Monoclinic Mg2AlGeP from first principles

This crystal was built from Ca2AlGeP (P21/m) by replacing Ca by Mg.

r2SCAN: meta-GGA DFT (our DFT code), gave the structure
PBEsol: plane-wave DFT (our DFT code), relaxed for itself
PET-OMAD-S: machine-learned potential, relaxed for itself

Computing times, on virtual CPUs of a shared AMD EPYC server
Method | k-points | One run
r2SCAN (our DFT code) | 5×7×4 | 46 s on 1 CPU
PBEsol (our DFT code) | 5×7×4 | 29 s on 1 CPU
LAK (VASP) | 5×7×4 | not given
HLE17 (VASP) | 5×7×4 | not given
HSE06 (our DFT code) | 5×7×4 | 62 s on 4 CPUs
PET-OMAD-S | n/a | under 1 s on 1 CPU
One run is the wall time to compute the 10-atom cell from scratch, at fixed geometry with those k-points, plus any analysis of its bands, orbitals and charges, which differs between methods.

The formation energy's elemental references include orthorhombic P. The density of states is a broadened average over interpolated bands, and can be 20% or more from the value at the Fermi level itself.

The crystal is monoclinic (P21/m). Its primitive cell in extended XYZ format, in Å:
10
Lattice="6.6065 0 0.0803 0 3.8777 0 -0.5857 0 7.7507" pbc="T T T"
Al 3.079 2.908 5.05
Al 2.941 0.969 2.781
P 4.716 2.908 6.771
P 1.305 0.969 1.06
Mg 0.615 2.908 2.712
Mg 5.405 0.969 5.119
Mg 0.743 2.908 7.066
Mg 5.278 0.969 0.765
Ge 4.547 2.908 2.908
Ge 1.474 0.969 4.923

At 0 K, PBEsol finds no imaginary vibration at the zone centre, though PET-OMAD-S finds almost no stiffness against one strain.

Formation energy (eV/atom): r2SCAN gives −0.377, PBEsol gives −0.314, PET-OMAD-S gives −0.308
Volume per atom (Å³): r2SCAN gives 19.87, PBEsol gives 19.77, PET-OMAD-S gives 19.72
Bulk modulus (GPa): PBEsol gives 61
Density of states at E_F (states/eV per atom): r2SCAN gives 0.10, PBEsol gives 0.12
Shear modulus (GPa): PBEsol gives 22
Debye temperature from elasticity (K): PBEsol gives 336
Highest phonon at Γ (cm⁻¹): PBEsol gives 406, PET-OMAD-S gives 402

It has no band gap in r2SCAN, and the states at the Fermi level are mainly Ge p and Mg s. It has none in HSE06 either.